Relaxed structures: NiSbSe

One point defect at a time was put into NiSbSe: Se-on-Ni antisite; Ni-on-Se antisite; Sb vacancy. The perfect cell has 24 atoms. Its lattice was held, and the atoms relaxed.

NiSbSe (P213), relaxed in PBEsol:
{"group": "P2_13", "cell": {"a": 6.028}, "sites": [["Ni", "4a", 0.0109, 0.5109, 0.9891], ["Sb", "4a", 0.1327, 0.1327, 0.1327], ["Se", "4a", 0.1253, 0.3747, 0.6253]]}

A neutral Se-on-Ni antisite in NiSbSe (P213), 24-atom cell, relaxed in PBEsol:
{"group": "R3", "cell": {"a": 8.525, "c": 20.881}, "sites": [["Ni", "3a", 0, 0, 0.0075], ["Ni", "9b", 0.0083, 0.5125, 0.5], ["Ni", "9b", 0.0106, 0.5164, 0.9983], ["Sb", "3a", 0, 0, 0.184], ["Sb", "3a", 0, 0, 0.6816], ["Sb", "9b", 0.0068, 0.2501, 0.9392], ["Sb", "9b", 0.0103, 0.2793, 0.4331], ["Se", "3a", 0, 0, 0.3146], ["Se", "3a", 0, 0, 0.4936], ["Se", "3a", 0, 0, 0.8128], ["Se", "9b", 0.0614, 0.6729, 0.2341], ["Se", "9b", 0.0819, 0.667, 0.7307]]}

A neutral Ni-on-Se antisite in NiSbSe (P213), 24-atom cell, relaxed in PBEsol:
{"group": "R3", "cell": {"a": 8.525, "c": 20.881}, "sites": [["Ni", "3a", 0, 0, 0.1739], ["Ni", "3a", 0, 0, 0.4958], ["Ni", "3a", 0, 0, 0.9963], ["Ni", "9b", 0.0006, 0.5185, 0.5035], ["Ni", "9b", 0.1597, 0.8202, 0.3367], ["Sb", "3a", 0, 0, 0.2963], ["Sb", "3a", 0, 0, 0.8158], ["Sb", "9b", 0.0869, 0.3981, 0.2282], ["Sb", "9b", 0.0923, 0.4189, 0.7332], ["Se", "3a", 0, 0, 0.6875], ["Se", "9b", 0.0057, 0.7564, 0.438], ["Se", "9b", 0.0874, 0.671, 0.6054]]}

A neutral Sb vacancy in NiSbSe (P213), 24-atom cell, relaxed in PBEsol:
{"group": "R3", "cell": {"a": 8.525, "c": 20.881}, "sites": [["Ni", "3a", 0, 0, 0.0061], ["Ni", "3a", 0, 0, 0.5051], ["Ni", "9b", 0.008, 0.5155, 0.4996], ["Ni", "9b", 0.0215, 0.5242, 0.9969], ["Sb", "3a", 0, 0, 0.1839], ["Sb", "9b", 0.0075, 0.2537, 0.9392], ["Sb", "9b", 0.0084, 0.2555, 0.4372], ["Se", "3a", 0, 0, 0.3122], ["Se", "3a", 0, 0, 0.809], ["Se", "9b", 0.0821, 0.6735, 0.7287], ["Se", "9b", 0.0893, 0.6701, 0.2317]]}
